Relaxed structures: K2NiF4

In K2NiF4, one Ni atom in 4 was replaced by Mg, Cr or Cu. All runs used one cell of 28 atoms, in which the atoms and the lattice relaxed.

K2NiF4 (I4/mmm), spin-polarized, relaxed in PBE (VASP):
{"group": "I4/mmm", "cell": {"a": 4.065, "c": 13.234}, "sites": [["F", "4c", 0, 0.5, 0], ["F", "4e", 0, 0, 0.1529], ["K", "4e", 0, 0, 0.3549], ["Ni", "2a", 0, 0, 0]]}

Mg substituting for Ni in K2NiF4 (I4/mmm), 1 in 4, spin-polarized, relaxed in PBE (VASP):
{"group": "C2/m", "cell": {"a": 11.477, "b": 11.478, "c": 7.227, "beta": 113.4}, "sites": [["F", "4i", 0.076, 0.5, 0.3058], ["F", "4i", 0.0763, 0, 0.3032], ["F", "8j", 0.1241, 0.1243, 0.9994], ["F", "8j", 0.1251, 0.3751, 0.0007], ["F", "8j", 0.1734, 0.2505, 0.6937], ["K", "4i", 0.1763, 0.5, 0.7095], ["K", "4i", 0.1775, 0, 0.7061], ["K", "8j", 0.0729, 0.251, 0.2914], ["Mg", "2a", 0, 0, 0], ["Ni", "2b", 0, 0.5, 0], ["Ni", "4e", 0.25, 0.25, 0]]}

Cr substituting for Ni in K2NiF4 (I4/mmm), 1 in 4, spin-polarized, relaxed in PBE (VASP):
{"group": "C2/m", "cell": {"a": 11.674, "b": 11.673, "c": 7.189, "beta": 113.97}, "sites": [["Cr", "2a", 0, 0, 0], ["F", "4i", 0.0746, 0, 0.2993], ["F", "4i", 0.0778, 0.5, 0.3102], ["F", "8j", 0.1195, 0.1193, 0], ["F", "8j", 0.1253, 0.3751, 0.0003], ["F", "8j", 0.1726, 0.2496, 0.6909], ["K", "4i", 0.1724, 0.5, 0.7139], ["K", "4i", 0.1837, 0, 0.7106], ["K", "8j", 0.0723, 0.256, 0.2892], ["Ni", "2b", 0, 0.5, 0], ["Ni", "4e", 0.25, 0.25, 0]]}

Cu substituting for Ni in K2NiF4 (I4/mmm), 1 in 4, spin-polarized, relaxed in PBE (VASP):
{"group": "C2/m", "cell": {"a": 11.613, "b": 11.61, "c": 7.172, "beta": 113.88}, "sites": [["Cu", "2a", 0, 0, 0], ["F", "4i", 0.0734, 0, 0.297], ["F", "4i", 0.0778, 0.5, 0.3075], ["F", "8j", 0.1244, 0.3756, 0.9993], ["F", "8j", 0.1295, 0.129, 0.0009], ["F", "8j", 0.1729, 0.2489, 0.6917], ["K", "4i", 0.177, 0.5, 0.7123], ["K", "4i", 0.1791, 0, 0.7119], ["K", "8j", 0.0719, 0.2511, 0.2877], ["Ni", "2b", 0, 0.5, 0], ["Ni", "4e", 0.25, 0.25, 0]]}
